Relaxed structures: LaInO

One point defect at a time was put into LaInO: In-on-La antisite; H interstitial. The perfect cell has 24 atoms. Its lattice was held, and the atoms relaxed.

LaInO (P4/nmm), relaxed in r2SCAN:
{"group": "P4/nmm", "origin": 2, "cell": {"a": 4.093, "c": 8.572}, "sites": [["In", "2c", 0.25, 0.25, 0.5746], ["La", "2c", 0.25, 0.25, 0.1395], ["O", "2a", 0.25, 0.75, 0]]}

LaInO (P4/nmm), relaxed in PBEsol:
{"group": "P4/nmm", "origin": 2, "cell": {"a": 4.045, "c": 8.463}, "sites": [["In", "2c", 0.25, 0.25, 0.5773], ["La", "2c", 0.25, 0.25, 0.1409], ["O", "2a", 0.25, 0.75, 0]]}

A neutral In-on-La antisite in LaInO (P4/nmm), 24-atom cell, relaxed in r2SCAN:
{"group": "I4mm", "cell": {"a": 8.186, "c": 17.145}, "sites": [["In", "2a", 0, 0, 0.0723], ["In", "2a", 0, 0, 0.2531], ["In", "2a", 0, 0, 0.8064], ["In", "4b", 0, 0.5, 0.2834], ["In", "8c", 0.2222, 0.2222, 0.7147], ["La", "2a", 0, 0, 0.5672], ["La", "4b", 0, 0.5, 0.07], ["La", "8c", 0.2436, 0.2436, 0.9322], ["O", "8d", 0, 0.2481, 0.0039], ["O", "8d", 0, 0.2508, 0.4977]]}

A neutral In-on-La antisite in LaInO (P4/nmm), 24-atom cell, relaxed in PBEsol:
{"group": "I4mm", "cell": {"a": 8.091, "c": 16.927}, "sites": [["In", "2a", 0, 0, 0.0753], ["In", "2a", 0, 0, 0.2602], ["In", "2a", 0, 0, 0.8047], ["In", "4b", 0, 0.5, 0.2854], ["In", "8c", 0.2262, 0.2262, 0.7125], ["La", "2a", 0, 0, 0.5681], ["La", "4b", 0, 0.5, 0.0703], ["La", "8c", 0.2442, 0.2442, 0.9315], ["O", "8d", 0, 0.2493, 0.0031], ["O", "8d", 0, 0.2503, 0.498]]}

A neutral H interstitial in LaInO (P4/nmm), 24-atom cell, relaxed in r2SCAN:
{"group": "I4mm", "cell": {"a": 8.186, "c": 17.145}, "sites": [["H", "2a", 0, 0, 0.8843], ["In", "2a", 0, 0, 0.2944], ["In", "2a", 0, 0, 0.7737], ["In", "4b", 0, 0.5, 0.2908], ["In", "8c", 0.2423, 0.2423, 0.2138], ["La", "2a", 0, 0, 0.0718], ["La", "2a", 0, 0, 0.5725], ["La", "4b", 0, 0.5, 0.0721], ["La", "8c", 0.2498, 0.2498, 0.9327], ["O", "8d", 0, 0.2493, 0.5021], ["O", "8d", 0, 0.251, 0.0028]]}

A neutral H interstitial in LaInO (P4/nmm), 24-atom cell, relaxed in PBEsol:
{"group": "I4mm", "cell": {"a": 8.091, "c": 16.927}, "sites": [["H", "2a", 0, 0, 0.8873], ["In", "2a", 0, 0, 0.2947], ["In", "2a", 0, 0, 0.7747], ["In", "4b", 0, 0.5, 0.2919], ["In", "8c", 0.2432, 0.2432, 0.2127], ["La", "2a", 0, 0, 0.0724], ["La", "2a", 0, 0, 0.5729], ["La", "4b", 0, 0.5, 0.0726], ["La", "8c", 0.2494, 0.2494, 0.9318], ["O", "8d", 0, 0.2494, 0.5017], ["O", "8d", 0, 0.251, 0.0031]]}
